Relaxed structures: Ti8SiC3

Biaxial strain was applied to Ti8SiC3 in the (10-10) plane. Positive strain is tensile. Indices refer to the conventional cell of the ordered crystal (R-3m). The atoms and the rest of the lattice relaxed, so that the only stress is the imposed one.

Ti8SiC3 (R-3m), relaxed in PBEsol (VASP):
{"group": "R-3m", "cell": {"a": 6.126, "c": 15.99}, "sites": [["C", "9d", 0, 0.5, 0.5], ["Si", "3a", 0, 0, 0], ["Ti", "6c", 0, 0, 0.2418], ["Ti", "18h", 0.0026, 0.5013, 0.2356]]}

Ti8SiC3 (R-3m), -1.2% biaxial strain in the (10-10) plane, relaxed in r2SCAN (VASP):
{"group": "C2/m", "cell": {"a": 10.797, "b": 6.111, "c": 6.352, "beta": 123.26}, "sites": [["C", "2c", 0, 0, 0.5], ["C", "4f", 0.25, 0.25, 0.5], ["Si", "2a", 0, 0, 0], ["Ti", "4i", 0.2385, 0.5, 0.7148], ["Ti", "4i", 0.2397, 0, 0.7275], ["Ti", "8j", 0.0154, 0.2553, 0.2941]]}

Ti8SiC3 (R-3m), -1.2% biaxial strain in the (10-10) plane, relaxed in PBEsol (VASP):
{"group": "C2/m", "cell": {"a": 10.684, "b": 6.053, "c": 6.316, "beta": 123.51}, "sites": [["C", "2c", 0, 0, 0.5], ["C", "4f", 0.25, 0.25, 0.5], ["Si", "2a", 0, 0, 0], ["Ti", "4i", 0.2368, 0.5, 0.7132], ["Ti", "4i", 0.2408, 0, 0.7281], ["Ti", "8j", 0.0145, 0.2558, 0.2935]]}

Ti8SiC3 (R-3m), +1.2% biaxial strain in the (10-10) plane, relaxed in r2SCAN (VASP):
{"group": "C2/m", "cell": {"a": 10.642, "b": 6.26, "c": 6.541, "beta": 123.71}, "sites": [["C", "2c", 0, 0, 0.5], ["C", "4f", 0.25, 0.25, 0.5], ["Si", "2a", 0, 0, 0], ["Ti", "4i", 0.2324, 0.5, 0.7008], ["Ti", "4i", 0.2428, 0, 0.7222], ["Ti", "8j", 0.0131, 0.2472, 0.2925]]}

Ti8SiC3 (R-3m), +1.2% biaxial strain in the (10-10) plane, relaxed in PBEsol (VASP):
{"group": "C2/m", "cell": {"a": 10.543, "b": 6.2, "c": 6.472, "beta": 123.55}, "sites": [["C", "2c", 0, 0, 0.5], ["C", "4f", 0.25, 0.25, 0.5], ["Si", "2a", 0, 0, 0], ["Ti", "4i", 0.2321, 0.5, 0.7013], ["Ti", "4i", 0.2425, 0, 0.7227], ["Ti", "8j", 0.013, 0.2485, 0.293]]}

Ti8SiC3 (R-3m), +2.4% biaxial strain in the (10-10) plane, relaxed in r2SCAN (VASP):
{"group": "C2/m", "cell": {"a": 10.576, "b": 6.334, "c": 6.615, "beta": 123.68}, "sites": [["C", "2c", 0, 0, 0.5], ["C", "4f", 0.25, 0.25, 0.5], ["Si", "2a", 0, 0, 0], ["Ti", "4i", 0.2302, 0.5, 0.6957], ["Ti", "4i", 0.2434, 0, 0.7195], ["Ti", "8j", 0.0126, 0.244, 0.2928]]}

Ti8SiC3 (R-3m), +2.4% biaxial strain in the (10-10) plane, relaxed in PBEsol (VASP):
{"group": "C2/m", "cell": {"a": 10.48, "b": 6.273, "c": 6.543, "beta": 123.49}, "sites": [["C", "2c", 0, 0, 0.5], ["C", "4f", 0.25, 0.25, 0.5], ["Si", "2a", 0, 0, 0], ["Ti", "4i", 0.23, 0.5, 0.6961], ["Ti", "4i", 0.2431, 0, 0.7199], ["Ti", "8j", 0.0125, 0.2452, 0.2933]]}

Ti8SiC3 (R-3m), +2.4% biaxial strain in the (10-10) plane, other dimensions held, relaxed in r2SCAN (VASP):
{"group": "C2/m", "cell": {"a": 10.714, "b": 6.334, "c": 6.563, "beta": 122.97}, "sites": [["C", "2c", 0, 0, 0.5], ["C", "4f", 0.25, 0.25, 0.5], ["Si", "2a", 0, 0, 0], ["Ti", "4i", 0.2336, 0.5, 0.701], ["Ti", "4i", 0.2398, 0, 0.7183], ["Ti", "8j", 0.0161, 0.2459, 0.2964]]}

Ti8SiC3 (R-3m), +2.4% biaxial strain in the (10-10) plane, other dimensions held, relaxed in PBEsol (VASP):
{"group": "C2/m", "cell": {"a": 10.611, "b": 6.273, "c": 6.504, "beta": 122.94}, "sites": [["C", "2c", 0, 0, 0.5], ["C", "4f", 0.25, 0.25, 0.5], ["Si", "2a", 0, 0, 0], ["Ti", "4i", 0.233, 0.5, 0.7007], ["Ti", "4i", 0.24, 0, 0.7187], ["Ti", "8j", 0.0157, 0.2469, 0.2966]]}
